Relaxed structures: CuGeF4

Hydrostatic pressure was applied to CuGeF4. The atoms and the lattice relaxed at each pressure.

CuGeF4 (C2/c), spin-polarized, unstable to distortion according to a learned potential, relaxed in r2SCAN:
{"group": "C2/c", "cell": {"a": 7.139, "b": 11.196, "c": 5.086, "beta": 126.99}, "sites": [["Cu", "4e", 0, 0.062, 0.75], ["F", "8f", 0.13, 0.2117, 0.5987], ["F", "8f", 0.2144, 0.0461, 0.2012], ["Ge", "4e", 0, 0.3324, 0.25]]}

CuGeF4 (C2/c), at 3 GPa, spin-polarized, relaxed in r2SCAN:
{"group": "C2/c", "cell": {"a": 6.912, "b": 10.971, "c": 4.98, "beta": 126.83}, "sites": [["Cu", "4e", 0, 0.0672, 0.75], ["F", "8f", 0.1348, 0.2127, 0.6111], ["F", "8f", 0.2219, 0.048, 0.2088], ["Ge", "4e", 0, 0.3387, 0.25]]}

CuGeF4 (C2/c), at 3 GPa, spin-polarized, relaxed in PBEsol:
{"group": "C2/c", "cell": {"a": 6.912, "b": 10.878, "c": 5.021, "beta": 129.27}, "sites": [["Cu", "4e", 0, 0.0697, 0.75], ["F", "8f", 0.1439, 0.2103, 0.6222], ["F", "8f", 0.2362, 0.0463, 0.2298], ["Ge", "4e", 0, 0.3441, 0.25]]}

CuGeF4 (C2/c), at 6 GPa, spin-polarized, relaxed in r2SCAN:
{"group": "C2/c", "cell": {"a": 6.77, "b": 10.825, "c": 4.923, "beta": 126.68}, "sites": [["Cu", "4e", 0, 0.0691, 0.75], ["F", "8f", 0.1369, 0.2134, 0.6171], ["F", "8f", 0.2271, 0.0487, 0.2124], ["Ge", "4e", 0, 0.3425, 0.25]]}

CuGeF4 (C2/c), at 6 GPa, spin-polarized, relaxed in PBEsol:
{"group": "C2/c", "cell": {"a": 6.785, "b": 10.697, "c": 4.987, "beta": 129.3}, "sites": [["Cu", "4e", 0, 0.0717, 0.75], ["F", "8f", 0.144, 0.211, 0.624], ["F", "8f", 0.2433, 0.0455, 0.2357], ["Ge", "4e", 0, 0.3485, 0.25]]}

CuGeF4 (C2/c), at 9 GPa, spin-polarized, relaxed in r2SCAN:
{"group": "C2/c", "cell": {"a": 6.655, "b": 10.72, "c": 4.875, "beta": 126.5}, "sites": [["Cu", "4e", 0, 0.0698, 0.75], ["F", "8f", 0.1377, 0.2141, 0.6205], ["F", "8f", 0.2313, 0.0494, 0.2149], ["Ge", "4e", 0, 0.345, 0.25]]}

CuGeF4 (C2/c), at 9 GPa, spin-polarized, relaxed in PBEsol:
{"group": "C2/c", "cell": {"a": 6.677, "b": 10.562, "c": 4.953, "beta": 129.27}, "sites": [["Cu", "4e", 0, 0.0722, 0.75], ["F", "8f", 0.1431, 0.2113, 0.6231], ["F", "8f", 0.2491, 0.4546, 0.7586], ["Ge", "4e", 0, 0.3514, 0.25]]}
